Relaxed structures: NbTa3

In NbTa3 at 8 GPa, every Nb atom was replaced by Ti or Mo. Each began in the structure of NbTa3, and the atoms and the lattice relaxed at 8 GPa within its symmetry.

NbTa3 (Immm), at 8 GPa, relaxed in rVV10 (VASP):
{"group": "Immm", "cell": {"a": 3.301, "b": 4.671, "c": 9.337}, "sites": [["Nb", "2a", 0, 0, 0], ["Ta", "2c", 0, 0, 0.5], ["Ta", "4j", 0, 0.5, 0.2535]]}

NbTa3 (Immm), at 8 GPa, relaxed in rSCAN (VASP):
{"group": "Immm", "cell": {"a": 3.264, "b": 4.622, "c": 9.236}, "sites": [["Nb", "2a", 0, 0, 0], ["Ta", "2c", 0, 0, 0.5], ["Ta", "4j", 0, 0.5, 0.2543]]}

NbTa3 (Immm), at 8 GPa, relaxed in MS0 (VASP):
{"group": "Immm", "cell": {"a": 3.237, "b": 4.577, "c": 9.15}, "sites": [["Nb", "2a", 0, 0, 0], ["Ta", "2c", 0, 0, 0.5], ["Ta", "4j", 0, 0.5, 0.2534]]}

NbTa3 (Immm), at 8 GPa, relaxed in LDA (SIESTA):
{"group": "Immm", "cell": {"a": 3.214, "b": 4.548, "c": 9.081}, "sites": [["Nb", "2a", 0, 0, 0], ["Ta", "2c", 0, 0, 0.5], ["Ta", "4j", 0, 0.5, 0.2531]]}

TiTa3 (Immm), at 8 GPa, relaxed in r2SCAN (our DFT code):
{"group": "Immm", "cell": {"a": 3.243, "b": 4.607, "c": 9.127}, "sites": [["Ta", "2c", 0, 0, 0.5], ["Ta", "4j", 0, 0.5, 0.2477], ["Ti", "2a", 0, 0, 0]]}

TiTa3 (Immm), at 8 GPa, relaxed in PBEsol (our DFT code):
{"group": "Immm", "cell": {"a": 3.224, "b": 4.564, "c": 9.048}, "sites": [["Ta", "2c", 0, 0, 0.5], ["Ta", "4j", 0, 0.5, 0.2484], ["Ti", "2a", 0, 0, 0]]}

TiTa3 (Immm), at 8 GPa, relaxed in rVV10 (VASP):
{"group": "Immm", "cell": {"a": 3.274, "b": 4.646, "c": 9.232}, "sites": [["Ta", "2c", 0, 0, 0.5], ["Ta", "4j", 0, 0.5, 0.2498], ["Ti", "2a", 0, 0, 0]]}

TiTa3 (Immm), at 8 GPa, relaxed in HSE06 (our DFT code):
{"group": "Immm", "cell": {"a": 3.264, "b": 4.604, "c": 9.096}, "sites": [["Ta", "2c", 0, 0, 0.5], ["Ta", "4j", 0, 0.5, 0.2467], ["Ti", "2a", 0, 0, 0]]}

MoTa3 (Immm), at 8 GPa, relaxed in r2SCAN (our DFT code):
{"group": "Immm", "cell": {"a": 3.202, "b": 4.584, "c": 9.145}, "sites": [["Mo", "2a", 0, 0, 0], ["Ta", "2c", 0, 0, 0.5], ["Ta", "4j", 0, 0.5, 0.2607]]}

MoTa3 (Immm), at 8 GPa, relaxed in PBEsol (our DFT code):
{"group": "Immm", "cell": {"a": 3.181, "b": 4.546, "c": 9.092}, "sites": [["Mo", "2a", 0, 0, 0], ["Ta", "2c", 0, 0, 0.5], ["Ta", "4j", 0, 0.5, 0.2593]]}

MoTa3 (Immm), at 8 GPa, relaxed in rVV10 (VASP):
{"group": "Immm", "cell": {"a": 3.24, "b": 4.638, "c": 9.247}, "sites": [["Mo", "2a", 0, 0, 0], ["Ta", "2c", 0, 0, 0.5], ["Ta", "4j", 0, 0.5, 0.2597]]}

MoTa3 (Immm), at 8 GPa, relaxed in rSCAN (VASP):
{"group": "Immm", "cell": {"a": 3.201, "b": 4.587, "c": 9.149}, "sites": [["Mo", "2a", 0, 0, 0], ["Ta", "2c", 0, 0, 0.5], ["Ta", "4j", 0, 0.5, 0.2607]]}

MoTa3 (Immm), at 8 GPa, relaxed in MS0 (VASP):
{"group": "Immm", "cell": {"a": 3.177, "b": 4.535, "c": 9.109}, "sites": [["Mo", "2a", 0, 0, 0], ["Ta", "2c", 0, 0, 0.5], ["Ta", "4j", 0, 0.5, 0.259]]}

MoTa3 (Immm), at 8 GPa, relaxed in HSE06 (our DFT code):
{"group": "Immm", "cell": {"a": 3.2, "b": 4.587, "c": 9.15}, "sites": [["Mo", "2a", 0, 0, 0], ["Ta", "2c", 0, 0, 0.5], ["Ta", "4j", 0, 0.5, 0.2629]]}

MoTa3 (Immm), at 8 GPa, relaxed in LDA (SIESTA):
{"group": "Immm", "cell": {"a": 3.164, "b": 4.503, "c": 9.026}, "sites": [["Mo", "2a", 0, 0, 0], ["Ta", "2c", 0, 0, 0.5], ["Ta", "4j", 0, 0.5, 0.2584]]}
